Relaxed structures: MgCd11Zn12S18Se6

A second Mg atom was put on Cd sites at different distances from the first, in Mg-doped Cd2Zn2S3Se. All runs used one cell of 48 atoms, in which the atoms and the lattice relaxed.

MgCd11Zn12S18Se6 (Cm), relaxed in HSE06:
{"group": "Cm", "cell": {"a": 6.963, "b": 12.06, "c": 26.754, "beta": 94.98}, "sites": [["Cd", "2a", 0.0406, 0.5, 0.6211], ["Cd", "2a", 0.2882, 0.5, 0.3646], ["Cd", "2a", 0.4224, 0.5, 0.7627], ["Cd", "4b", 0.0402, 0.1668, 0.6211], ["Cd", "4b", 0.2882, 0.1666, 0.3646], ["Cd", "4b", 0.2972, 0.3333, 0.8915], ["Cd", "4b", 0.4202, 0.1659, 0.7627], ["Mg", "2a", 0.2971, 0, 0.8914], ["S", "2a", 0.0714, 0, 0.2147], ["S", "2a", 0.1995, 0.5, 0.1003], ["S", "2a", 0.32, 0.5, 0.4599], ["S", "2a", 0.328, 0, 0.9839], ["S", "2a", 0.4429, 0, 0.3285], ["S", "2a", 0.4625, 0.5, 0.8573], ["S", "4b", 0.0716, 0.3333, 0.2147], ["S", "4b", 0.2004, 0.1664, 0.1003], ["S", "4b", 0.3199, 0.1666, 0.4599], ["S", "4b", 0.3289, "1/3", 0.9866], ["S", "4b", 0.4429, 0.3333, 0.3286], ["S", "4b", 0.4474, 0.1617, 0.8573], ["Se", "2a", 0.0744, 0.5, 0.7195], ["Se", "2a", 0.1928, 0, 0.5784], ["Se", "4b", 0.0726, 0.1673, 0.7195], ["Se", "4b", 0.1927, 0.3333, 0.5782], ["Zn", "2a", 0.042, 0, 0.1266], ["Zn", "2a", 0.162, 0, 0.4862], ["Zn", "2a", 0.1691, 0.5, 0.0124], ["Zn", "2a", 0.4136, 0, 0.2407], ["Zn", "4b", 0.0423, 0.3332, 0.1266], ["Zn", "4b", 0.162, 0.3333, 0.4861], ["Zn", "4b", 0.1716, 0.1658, 0.0124], ["Zn", "4b", 0.4136, 0.3333, 0.2408]]}

MgCd11Zn12S18Se6 (Cm), relaxed in PBEsol:
{"group": "Cm", "cell": {"a": 6.874, "b": 11.907, "c": 26.512, "beta": 94.96}, "sites": [["Cd", "2a", 0.0405, 0.5, 0.621], ["Cd", "2a", 0.2881, 0.5, 0.3644], ["Cd", "2a", 0.4223, 0.5, 0.7632], ["Cd", "4b", 0.0402, 0.1668, 0.621], ["Cd", "4b", 0.2882, 0.1666, 0.3644], ["Cd", "4b", 0.2975, "1/3", 0.8925], ["Cd", "4b", 0.4204, 0.166, 0.7632], ["Mg", "2a", 0.2975, 0, 0.8924], ["S", "2a", 0.0714, 0, 0.2146], ["S", "2a", 0.1999, 0.5, 0.1008], ["S", "2a", 0.3199, 0.5, 0.4596], ["S", "2a", 0.3285, 0, 0.9854], ["S", "2a", 0.4426, 0, 0.3278], ["S", "2a", 0.461, 0.5, 0.8575], ["S", "4b", 0.0716, 0.3333, 0.2146], ["S", "4b", 0.2005, 0.1664, 0.1008], ["S", "4b", 0.3198, 0.1666, 0.4596], ["S", "4b", 0.3292, "1/3", 0.9876], ["S", "4b", 0.4426, 0.3333, 0.3278], ["S", "4b", 0.4482, 0.1624, 0.8575], ["Se", "2a", 0.0742, 0.5, 0.7191], ["Se", "2a", 0.1924, 0, 0.5773], ["Se", "4b", 0.0725, 0.1672, 0.7191], ["Se", "4b", 0.1924, 0.3333, 0.5772], ["Zn", "2a", 0.0421, 0, 0.1268], ["Zn", "2a", 0.1617, 0, 0.4853], ["Zn", "2a", 0.1695, 0.5, 0.013], ["Zn", "2a", 0.4134, 0, 0.2403], ["Zn", "4b", 0.0424, 0.3332, 0.1268], ["Zn", "4b", 0.1617, 0.3333, 0.4852], ["Zn", "4b", 0.1718, 0.1659, 0.013], ["Zn", "4b", 0.4135, 0.3333, 0.2404]]}

MgCd11Zn12S18Se6 (Cm), relaxed in r2SCAN:
{"group": "Cm", "cell": {"a": 6.924, "b": 11.994, "c": 26.715, "beta": 94.95}, "sites": [["Cd", "2a", 0.0405, 0.5, 0.6209], ["Cd", "2a", 0.2881, 0.5, 0.3643], ["Cd", "2a", 0.4226, 0.5, 0.7633], ["Cd", "4b", 0.0402, 0.1668, 0.6209], ["Cd", "4b", 0.2881, 0.1666, 0.3643], ["Cd", "4b", 0.2976, 0.3333, 0.8926], ["Cd", "4b", 0.4204, 0.1659, 0.7633], ["Mg", "2a", 0.2975, 0, 0.8924], ["S", "2a", 0.0713, 0, 0.2144], ["S", "2a", 0.1996, 0.5, 0.1007], ["S", "2a", 0.3199, 0.5, 0.4596], ["S", "2a", 0.3283, 0, 0.9849], ["S", "2a", 0.4425, 0, 0.3275], ["S", "2a", 0.4628, 0.5, 0.8578], ["S", "4b", 0.0715, 0.3333, 0.2144], ["S", "4b", 0.2006, 0.1663, 0.1007], ["S", "4b", 0.3198, 0.1666, 0.4596], ["S", "4b", 0.3293, "1/3", 0.9877], ["S", "4b", 0.4425, 0.3333, 0.3275], ["S", "4b", 0.4475, 0.1615, 0.8578], ["Se", "2a", 0.0744, 0.5, 0.7192], ["Se", "2a", 0.1924, 0, 0.5773], ["Se", "4b", 0.0724, 0.1673, 0.7192], ["Se", "4b", 0.1924, 0.3333, 0.5771], ["Zn", "2a", 0.042, 0, 0.1268], ["Zn", "2a", 0.1618, 0, 0.4856], ["Zn", "2a", 0.1693, 0.5, 0.0132], ["Zn", "2a", 0.4134, 0, 0.2402], ["Zn", "4b", 0.0424, 0.3332, 0.1268], ["Zn", "4b", 0.1618, 0.3333, 0.4855], ["Zn", "4b", 0.172, 0.1658, 0.0132], ["Zn", "4b", 0.4134, 0.3333, 0.2403]]}

MgCd11Zn12S18Se6 (Cm), relaxed in r2SCAN+D3(BJ)-ATM:
{"group": "Cm", "cell": {"a": 6.894, "b": 11.94, "c": 26.631, "beta": 94.95}, "sites": [["Cd", "2a", 0.0452, 0.5, 0.6356], ["Cd", "2a", 0.2928, 0.5, 0.379], ["Cd", "2a", 0.4112, 0, 0.2366], ["Cd", "4b", 0.0357, "1/3", 0.1072], ["Cd", "4b", 0.0452, 0.1666, 0.6356], ["Cd", "4b", 0.2931, 0.1668, 0.379], ["Cd", "4b", 0.4127, 0.3338, 0.2366], ["Mg", "2a", 0.0358, 0, 0.1075], ["S", "2a", 0.005, 0, 0.015], ["S", "2a", 0.0134, 0.5, 0.5404], ["S", "2a", 0.1338, 0.5, 0.8992], ["S", "2a", 0.262, 0, 0.7857], ["S", "2a", 0.3704, 0, 0.1421], ["S", "2a", 0.3909, 0.5, 0.6727], ["S", "4b", 0.004, "1/3", 0.0121], ["S", "4b", 0.0135, 0.1666, 0.5404], ["S", "4b", 0.1327, 0.1663, 0.8992], ["S", "4b", 0.2618, 0.3333, 0.7857], ["S", "4b", 0.3859, 0.3385, 0.1421], ["S", "4b", 0.3909, 0.1667, 0.6726], ["Se", "2a", 0.141, 0, 0.4229], ["Se", "2a", 0.2594, 0.5, 0.2809], ["Se", "4b", 0.141, 0.3333, 0.4231], ["Se", "4b", 0.2607, 0.1671, 0.2809], ["Zn", "2a", 0.1641, 0.5, 0.9868], ["Zn", "2a", 0.1715, 0, 0.5145], ["Zn", "2a", 0.2914, 0, 0.8732], ["Zn", "2a", 0.42, 0.5, 0.7599], ["Zn", "4b", 0.1613, 0.1657, 0.9868], ["Zn", "4b", 0.1716, 0.3333, 0.5146], ["Zn", "4b", 0.2909, 0.3332, 0.8732], ["Zn", "4b", 0.42, 0.1667, 0.7598]]}

MgCd5Zn6S9Se3 (Cm), close pair, relaxed in HSE06:
{"group": "Cm", "cell": {"a": 6.952, "b": 12.042, "c": 26.695, "beta": 94.98}, "sites": [["Cd", "2a", 0.0805, 0, 0.236], ["Cd", "2a", 0.203, 0.5, 0.109], ["Cd", "2a", 0.2118, 0, 0.6354], ["Cd", "2a", 0.4597, 0, 0.3781], ["Cd", "4b", 0.0778, 0.3324, 0.236], ["Cd", "4b", 0.2118, 0.3333, 0.6354], ["Cd", "4b", 0.4593, 0.3335, 0.3781], ["Mg", "4b", 0.203, 0.1667, 0.1089], ["S", "2a", 0.0572, 0, 0.1411], ["S", "2a", 0.0573, 0.5, 0.6716], ["S", "2a", 0.1713, 0.5, 0.0138], ["S", "2a", 0.18, 0, 0.5399], ["S", "2a", 0.2996, 0, 0.9006], ["S", "2a", 0.4285, 0.5, 0.7859], ["S", "4b", 0.042, 0.3282, 0.1411], ["S", "4b", 0.0572, 0.1666, 0.6717], ["S", "4b", 0.1722, 0.1667, 0.0165], ["S", "4b", 0.18, 0.3333, 0.5399], ["S", "4b", 0.3005, 0.333, 0.9006], ["S", "4b", 0.4287, 0.1666, 0.7859], ["Se", "2a", 0.3071, 0.5, 0.4213], ["Se", "2a", 0.428, 0, 0.2794], ["Se", "4b", 0.3071, 0.1667, 0.4211], ["Se", "4b", 0.4257, 0.3341, 0.2795], ["Zn", "2a", 0.0866, 0.5, 0.7596], ["Zn", "2a", 0.3279, 0, 0.9887], ["Zn", "2a", 0.3379, 0.5, 0.5136], ["Zn", "2a", 0.4578, 0.5, 0.8742], ["Zn", "4b", 0.0866, 0.1666, 0.7597], ["Zn", "4b", 0.3304, 0.3325, 0.9887], ["Zn", "4b", 0.3379, 0.1666, 0.5135], ["Zn", "4b", 0.4582, 0.1665, 0.8741]]}

MgCd5Zn6S9Se3 (started in Cm), close pair, relaxed in PBEsol:
48
Lattice="-5.9477 -3.4339 0.0001 5.9477 -3.434 0 1.9823 1.1441 26.3616" pbc="T T T"
Zn -1.983 -3.423 0.32
Zn 1.973 -3.44 0.32
Zn 0.009 -0.006 0.32
S -1.983 -3.431 2.639
S 1.979 -3.436 2.638
S 0.003 -0.002 2.638
Zn -0.002 -4.579 3.324
Zn 3.965 -4.577 3.324
Zn 1.984 -1.146 3.324
S -0.001 -4.579 5.645
S 3.965 -4.578 5.645
S 1.983 -1.145 5.645
Zn -3.966 -2.289 6.325
Zn 0 -2.289 6.325
Zn 3.965 -2.289 6.327
S 1.982 -5.723 8.637
S 0 -2.289 8.637
S 3.965 -2.289 8.638
Cd -1.983 -3.433 9.607
Cd 1.982 -3.434 9.607
Cd 0 0 9.607
S -1.983 -3.433 12.121
S 1.983 -3.433 12.121
S 0 0 12.121
Zn 0 -4.578 12.798
Zn -1.983 -1.144 12.801
Zn 1.983 -1.144 12.801
Se 0 -4.579 15.226
Se -1.983 -1.144 15.23
Se 1.983 -1.145 15.23
Cd 1.981 -5.722 16.387
Cd 0 -2.291 16.387
Cd 3.966 -2.288 16.387
Se 1.975 -5.72 18.98
Se 0 -2.299 18.98
Se 3.973 -2.286 18.98
Cd -1.991 -3.43 20.148
Cd 1.991 -3.43 20.148
Cd 0 -0.011 20.148
S -2.032 -3.406 22.641
S 2.033 -3.406 22.641
S 0 -0.059 22.641
Cd 0 -4.58 23.517
Mg -1.982 -1.146 23.513
Mg 1.983 -1.146 23.513
S 0 -4.579 26.027
S -1.983 -1.145 25.966
S 1.982 -1.146 25.966

MgCd5Zn6S9Se3 (started in Cm), close pair, relaxed in r2SCAN:
48
Lattice="-5.989 -3.4577 0.0001 5.989 -3.4578 0 1.9961 1.1522 26.5557" pbc="T T T"
Zn 1.985 -3.464 0.321
Zn -1.996 -3.446 0.321
Zn 0.011 -0.006 0.321
S -1.997 -3.453 2.651
S 1.992 -3.46 2.651
S 0.004 -0.002 2.651
Zn -0.002 -4.611 3.346
Zn 3.993 -4.609 3.346
Zn 1.998 -1.154 3.346
S -0.001 -4.611 5.678
S 3.992 -4.609 5.678
S 1.997 -1.153 5.678
Zn -3.993 -2.305 6.367
Zn 0 -2.305 6.367
Zn 3.992 -2.305 6.37
S -3.993 -2.305 8.691
S 0 -2.305 8.691
S 3.993 -2.305 8.693
Cd -1.997 -3.457 9.675
Cd 1.996 -3.458 9.675
Cd 0 0 9.675
S -1.997 -3.457 12.211
S 1.997 -3.457 12.211
S 0 0 12.211
Zn 0 -4.61 12.9
Zn -1.996 -1.152 12.903
Zn 1.996 -1.152 12.903
Se 0 -4.61 15.34
Se -1.996 -1.152 15.344
Se 1.996 -1.153 15.344
Cd 1.995 -5.762 16.51
Cd 0 -2.307 16.51
Cd 3.994 -2.304 16.51
Se 1.989 -5.759 19.126
Se 0 -2.315 19.126
Se 4.001 -2.301 19.126
Cd -2.005 -3.453 20.304
Cd 2.005 -3.453 20.304
Cd 0 -0.011 20.304
S -2.059 -3.423 22.822
S 2.059 -3.423 22.822
S 0 -0.073 22.822
Cd 0 -4.611 23.69
Mg -1.996 -1.153 23.688
Mg 1.996 -1.153 23.688
S -1.997 -1.153 26.145
S 1.996 -1.153 26.145
S 0 -4.611 26.219

MgCd5Zn6S9Se3 (Cm), close pair, relaxed in r2SCAN+D3(BJ)-ATM:
{"group": "Cm", "cell": {"a": 6.885, "b": 11.925, "c": 26.568, "beta": 94.95}, "sites": [["Cd", "2a", 0.0868, 0.5, 0.7648], ["Cd", "2a", 0.207, 0, 0.6218], ["Cd", "2a", 0.4548, 0, 0.3644], ["Cd", "2a", 0.4641, 0.5, 0.8922], ["Cd", "4b", 0.089, 0.1674, 0.7648], ["Cd", "4b", 0.2074, 0.3335, 0.6218], ["Cd", "4b", 0.4548, 0.3333, 0.3644], ["Mg", "4b", 0.4641, "1/6", 0.8922], ["S", "2a", 0.109, 0, 0.3272], ["S", "2a", 0.1093, 0.5, 0.8595], ["S", "2a", 0.2381, 0.5, 0.2138], ["S", "2a", 0.3673, 0, 0.0998], ["S", "2a", 0.4865, 0, 0.4598], ["S", "2a", 0.4958, 0.5, 0.9875], ["S", "4b", 0.1091, 0.3334, 0.3271], ["S", "4b", 0.1251, 0.1719, 0.8595], ["S", "4b", 0.2378, 0.1666, 0.2138], ["S", "4b", 0.3663, 0.333, 0.0998], ["S", "4b", 0.4866, 0.3333, 0.4598], ["S", "4b", 0.4949, 0.1667, 0.9846], ["Se", "2a", 0.2388, 0, 0.7202], ["Se", "2a", 0.3591, 0.5, 0.5775], ["Se", "4b", 0.2407, 0.334, 0.7202], ["Se", "4b", 0.3592, 0.1667, 0.5776], ["Zn", "2a", 0.0799, 0, 0.2397], ["Zn", "2a", 0.209, 0.5, 0.1259], ["Zn", "2a", 0.3285, 0.5, 0.4856], ["Zn", "2a", 0.3392, 0, 0.0121], ["Zn", "4b", 0.0799, 0.3333, 0.2396], ["Zn", "4b", 0.2085, 0.1665, 0.1259], ["Zn", "4b", 0.3286, 0.1667, 0.4858], ["Zn", "4b", 0.3365, 0.3324, 0.0121]]}

MgCd5Zn6S9Se3 (Cm), far pair, relaxed in HSE06:
{"group": "Cm", "cell": {"a": 6.952, "b": 12.041, "c": 26.709, "beta": 94.97}, "sites": [["Cd", "2a", 0.0448, 0.5, 0.6347], ["Cd", "2a", 0.4142, 0, 0.2382], ["Cd", "4b", 0.0359, 0.3331, 0.1091], ["Cd", "4b", 0.0451, 0.1667, 0.6347], ["Cd", "4b", 0.2935, 0.1668, 0.3795], ["Cd", "4b", 0.412, 0.3358, 0.2382], ["Mg", "2a", 0.0366, 0, 0.1092], ["Mg", "2a", 0.2933, 0.5, 0.38], ["S", "2a", 0.0055, 0, 0.0165], ["S", "2a", 0.0125, 0.5, 0.5393], ["S", "2a", 0.1338, 0.5, 0.8998], ["S", "2a", 0.2618, 0, 0.7851], ["S", "2a", 0.3715, 0, 0.1435], ["S", "2a", 0.3903, 0.5, 0.6709], ["S", "4b", 0.0044, 0.3333, 0.0138], ["S", "4b", 0.0135, 0.167, 0.5392], ["S", "4b", 0.1329, 0.1664, 0.8998], ["S", "4b", 0.2617, 0.3333, 0.7851], ["S", "4b", 0.3856, 0.3387, 0.1434], ["S", "4b", 0.3904, 0.1667, 0.671], ["Se", "2a", 0.1311, 0, 0.4204], ["Se", "2a", 0.2599, 0.5, 0.2837], ["Se", "4b", 0.145, 0.338, 0.4206], ["Se", "4b", 0.2609, 0.1674, 0.2807], ["Zn", "2a", 0.1642, 0.5, 0.9879], ["Zn", "2a", 0.1707, 0, 0.5128], ["Zn", "2a", 0.2913, 0, 0.8733], ["Zn", "2a", 0.4196, 0.5, 0.7589], ["Zn", "4b", 0.1617, 0.1658, 0.9879], ["Zn", "4b", 0.1712, 0.3335, 0.5129], ["Zn", "4b", 0.2909, 0.3333, 0.8733], ["Zn", "4b", 0.4196, 0.1667, 0.7589]]}

MgCd5Zn6S9Se3 (Cm), far pair, relaxed in PBEsol:
{"group": "Cm", "cell": {"a": 6.865, "b": 11.89, "c": 26.485, "beta": 94.95}, "sites": [["Cd", "2a", 0.2885, 0.5, 0.365], ["Cd", "2a", 0.4203, 0.5, 0.7625], ["Cd", "4b", 0.0397, 0.1668, 0.6201], ["Cd", "4b", 0.2882, 0.1667, 0.365], ["Cd", "4b", 0.2977, 0.3332, 0.8921], ["Cd", "4b", 0.4213, 0.1651, 0.7626], ["Mg", "2a", 0.0401, 0.5, 0.6205], ["Mg", "2a", 0.2972, 0, 0.892], ["S", "2a", 0.0715, 0, 0.2148], ["S", "2a", 0.1999, 0.5, 0.1007], ["S", "2a", 0.3205, 0.5, 0.4602], ["S", "2a", 0.3284, 0, 0.9852], ["S", "2a", 0.4427, 0, 0.3282], ["S", "2a", 0.4606, 0.5, 0.8569], ["S", "4b", 0.0716, 0.3333, 0.2148], ["S", "4b", 0.2005, 0.1665, 0.1008], ["S", "4b", 0.3197, 0.1669, 0.4602], ["S", "4b", 0.3292, 0.3333, 0.9873], ["S", "4b", 0.4427, 0.3333, 0.3282], ["S", "4b", 0.4483, 0.1622, 0.8569], ["Se", "2a", 0.0735, 0.5, 0.717], ["Se", "2a", 0.2016, 0, 0.5782], ["Se", "4b", 0.0725, 0.1673, 0.7187], ["Se", "4b", 0.1879, 0.3379, 0.5781], ["Zn", "2a", 0.0421, 0, 0.1268], ["Zn", "2a", 0.162, 0, 0.4862], ["Zn", "2a", 0.1696, 0.5, 0.0128], ["Zn", "2a", 0.4136, 0, 0.2406], ["Zn", "4b", 0.0424, 0.3333, 0.1268], ["Zn", "4b", 0.1619, 0.3334, 0.4861], ["Zn", "4b", 0.1718, 0.1659, 0.0129], ["Zn", "4b", 0.4135, 0.3333, 0.2406]]}

MgCd5Zn6S9Se3 (Cm), far pair, relaxed in r2SCAN:
{"group": "Cm", "cell": {"a": 6.915, "b": 11.978, "c": 26.666, "beta": 94.95}, "sites": [["Cd", "2a", 0.0449, 0.5, 0.6349], ["Cd", "2a", 0.4155, 0, 0.2377], ["Cd", "4b", 0.0354, 0.3331, 0.108], ["Cd", "4b", 0.0451, 0.1667, 0.6349], ["Cd", "4b", 0.2935, 0.1668, 0.3795], ["Cd", "4b", 0.4112, 0.3361, 0.2377], ["Mg", "2a", 0.0364, 0, 0.1082], ["Mg", "2a", 0.2936, 0.5, 0.3807], ["S", "2a", 0.0052, 0, 0.0155], ["S", "2a", 0.0127, 0.5, 0.5395], ["S", "2a", 0.1337, 0.5, 0.8994], ["S", "2a", 0.2619, 0, 0.7854], ["S", "2a", 0.3713, 0, 0.1431], ["S", "2a", 0.3907, 0.5, 0.6719], ["S", "4b", 0.004, 0.3333, 0.0127], ["S", "4b", 0.0136, 0.1669, 0.5395], ["S", "4b", 0.1327, 0.1663, 0.8994], ["S", "4b", 0.2617, 0.3333, 0.7854], ["S", "4b", 0.3854, 0.3389, 0.143], ["S", "4b", 0.3907, 0.1667, 0.672], ["Se", "2a", 0.1318, 0, 0.4214], ["Se", "2a", 0.2604, 0.5, 0.2845], ["Se", "4b", 0.1452, 0.3378, 0.4216], ["Se", "4b", 0.2608, 0.1673, 0.2808], ["Zn", "2a", 0.1641, 0.5, 0.9871], ["Zn", "2a", 0.1712, 0, 0.5133], ["Zn", "2a", 0.2913, 0, 0.8732], ["Zn", "2a", 0.4198, 0.5, 0.7594], ["Zn", "4b", 0.1613, 0.1658, 0.9871], ["Zn", "4b", 0.1712, "1/3", 0.5134], ["Zn", "4b", 0.2909, 0.3332, 0.8732], ["Zn", "4b", 0.4198, 0.1667, 0.7594]]}

MgCd5Zn6S9Se3 (Cm), far pair, relaxed in r2SCAN+D3(BJ)-ATM:
{"group": "Cm", "cell": {"a": 6.884, "b": 11.924, "c": 26.579, "beta": 94.94}, "sites": [["Cd", "2a", 0.2885, 0.5, 0.3651], ["Cd", "2a", 0.4174, 0.5, 0.7624], ["Cd", "4b", 0.0399, 0.1668, 0.6206], ["Cd", "4b", 0.2882, 0.1667, 0.3652], ["Cd", "4b", 0.2981, 0.333, 0.8922], ["Cd", "4b", 0.4224, 0.1638, 0.7625], ["Mg", "2a", 0.0397, 0.5, 0.6192], ["Mg", "2a", 0.297, 0, 0.892], ["S", "2a", 0.0714, 0, 0.2146], ["S", "2a", 0.1996, 0.5, 0.1006], ["S", "2a", 0.3206, 0.5, 0.4605], ["S", "2a", 0.3282, 0, 0.9846], ["S", "2a", 0.4426, 0, 0.3279], ["S", "2a", 0.4622, 0.5, 0.857], ["S", "4b", 0.0716, 0.3333, 0.2146], ["S", "4b", 0.2006, 0.1663, 0.1007], ["S", "4b", 0.3198, 0.1669, 0.4605], ["S", "4b", 0.3293, 0.3333, 0.9875], ["S", "4b", 0.4426, 0.3333, 0.3279], ["S", "4b", 0.4479, 0.161, 0.8571], ["Se", "2a", 0.0728, 0.5, 0.7152], ["Se", "2a", 0.2015, 0, 0.5784], ["Se", "4b", 0.0725, 0.1673, 0.7192], ["Se", "4b", 0.1881, 0.3378, 0.5782], ["Zn", "2a", 0.042, 0, 0.1268], ["Zn", "2a", 0.162, 0, 0.4866], ["Zn", "2a", 0.1692, 0.5, 0.0129], ["Zn", "2a", 0.4135, 0, 0.2405], ["Zn", "4b", 0.0425, 0.3332, 0.1268], ["Zn", "4b", 0.1621, 0.3333, 0.4865], ["Zn", "4b", 0.172, 0.1657, 0.013], ["Zn", "4b", 0.4135, 0.3333, 0.2405]]}
